Trigonal Ni2CuAl5 from first principles

The starting structure is that of Al (Fm-3m), with 1/8 of the Al replaced by Cu and 1/4 of the Al replaced by Ni in one ordered arrangement.

How was it computed?
Our DFT code relaxed the cell in r2SCAN, with our DFT code's soft PAW datasets, plane waves to 500 eV, Gaussian smearing of 0.1 eV. That geometry also served for the hybrid HSE06 (our DFT code). A copy was also relaxed with PBEsol (our DFT code).

Computing times, on virtual CPUs of a shared AMD EPYC server
Method | k-points | One run
r2SCAN (our DFT code) | 15×15×15 | 97 s on 4 CPUs
r2SCAN (VASP) | 15×15×15 | not given
PBEsol (our DFT code) | 15×15×15 | 3.1 min on 1 CPU
OFR2 (VASP) | 15×15×15 | not given
r2SCAN+rVV10 (our DFT code) | 15×15×15 | 1.7 min on 2 CPUs
HSE06 (our DFT code) | 14×14×14 | 2.3 min on 16 CPUs
HSE03 (our DFT code) | 14×14×14 | 2.3 min on 16 CPUs
One run is the wall time to compute the 8-atom cell from scratch, at fixed geometry with those k-points, plus any analysis of its bands, orbitals and charges, which differs between methods.

The properties listed below are for a state with no moment on Ni. HSE06 tends to make a metal's bands too wide and its moments too large, so a GGA is often nearer to measurement. The density of states is a broadened average over interpolated bands, and can be 20% or more from the value at the Fermi level itself.

Where are the atoms?
data_Ni2CuAl5
_symmetry_space_group_name_H-M 'R3m'
_symmetry_Int_Tables_number 160
_cell_length_a 2.773
_cell_length_b 2.773
_cell_length_c 48.988
_cell_angle_alpha 90
_cell_angle_beta 90
_cell_angle_gamma 120
loop_
_atom_site_label
_atom_site_fract_x
_atom_site_fract_y
_atom_site_fract_z
Al1 0 0 0.6298
Al2 0 0 0.2496
Al3 0 0 0.8692
Al4 0 0 0.7528
Al5 0 0 0.3721
Ni1 0 0 0.0009
Ni2 0 0 0.4992
Cu1 0 0 0.1264

What does the calculation predict?
Formation energy (eV/atom): r2SCAN gives −0.157, PBEsol gives −0.163
Volume per atom (Å³): r2SCAN gives 13.59, PBEsol gives 13.63
Bulk modulus (GPa): PBEsol gives 116
Density of states at E_F (states/eV per atom): r2SCAN gives 0.39, HSE06 gives 0.27, PBEsol gives 0.42

It has no band gap in r2SCAN. It has none in HSE06 or HSE03 either. The force field EAM disagrees on the volume per atom, giving 14.76 Å³.

What is known of its stability?
At 0 K, PBEsol finds no imaginary vibration at the zone centre.